Relaxed structures: Mn3O4

The amount of Zn in Mn3O4 was varied, by putting it in place of one Mn atom (site 1 of 2) in cells of 28 and 14 atoms. In each cell the atoms and the lattice relaxed.

Mn3O4 (I41/amd), spin-polarized, not the ground state, relaxed in r2SCAN (VASP):
{"group": "I4_1/amd", "origin": 2, "cell": {"a": 5.799, "c": 9.42}, "sites": [["Mn", "4a", 0, 0.25, 0.875], ["Mn", "8d", 0, 0, 0.5], ["O", "16h", 0, 0.0271, 0.2565]]}

Zn substituting for Mn (site 1 of 2) in Mn3O4 (I41/amd), 8.33% Zn, spin-polarized, not the ground state, relaxed in r2SCAN (VASP):
{"group": "P-4m2", "cell": {"a": 5.778, "c": 9.39}, "sites": [["Mn", "1c", 0.5, 0.5, 0.5], ["Mn", "2g", 0, 0.5, 0.2491], ["Mn", "4j", 0, 0.2498, 0.6263], ["Mn", "4k", 0.2488, 0.5, 0.8769], ["O", "4j", 0, 0.2237, 0.3816], ["O", "4j", 0, 0.2741, 0.8719], ["O", "4k", 0.2235, 0.5, 0.6332], ["O", "4k", 0.2778, 0.5, 0.1181], ["Zn", "1a", 0, 0, 0]]}

Zn substituting for Mn (site 1 of 2) in Mn3O4 (I41/amd), 8.33% Zn, spin-polarized, not the ground state, relaxed in PBE (Quantum ESPRESSO):
{"group": "P-4m2", "cell": {"a": 5.803, "c": 9.583}, "sites": [["Mn", "1c", 0.5, 0.5, 0.5], ["Mn", "2g", 0, 0.5, 0.2489], ["Mn", "4j", 0, 0.2499, 0.6263], ["Mn", "4k", 0.2488, 0.5, 0.8769], ["O", "4j", 0, 0.2237, 0.3792], ["O", "4j", 0, 0.2754, 0.8727], ["O", "4k", 0.2237, 0.5, 0.6307], ["O", "4k", 0.2775, 0.5, 0.1197], ["Zn", "1a", 0, 0, 0]]}

Zn substituting for Mn (site 1 of 2) in Mn3O4 (I41/amd), 16.7% Zn, spin-polarized, not the ground state, relaxed in r2SCAN (VASP):
{"group": "I-4m2", "cell": {"a": 5.761, "c": 9.349}, "sites": [["Mn", "2c", 0, 0.5, 0.25], ["Mn", "8i", 0, 0.251, 0.6244], ["O", "8i", 0, 0.2228, 0.3818], ["O", "8i", 0, 0.2737, 0.8705], ["Zn", "2a", 0, 0, 0]]}

Zn substituting for Mn (site 1 of 2) in Mn3O4 (I41/amd), 16.7% Zn, spin-polarized, not the ground state, relaxed in PBE (Quantum ESPRESSO):
{"group": "I-4m2", "cell": {"a": 5.786, "c": 9.555}, "sites": [["Mn", "2c", 0, 0.5, 0.25], ["Mn", "8i", 0, 0.251, 0.6244], ["O", "8i", 0, 0.2231, 0.3799], ["O", "8i", 0, 0.2748, 0.8715], ["Zn", "2a", 0, 0, 0]]}
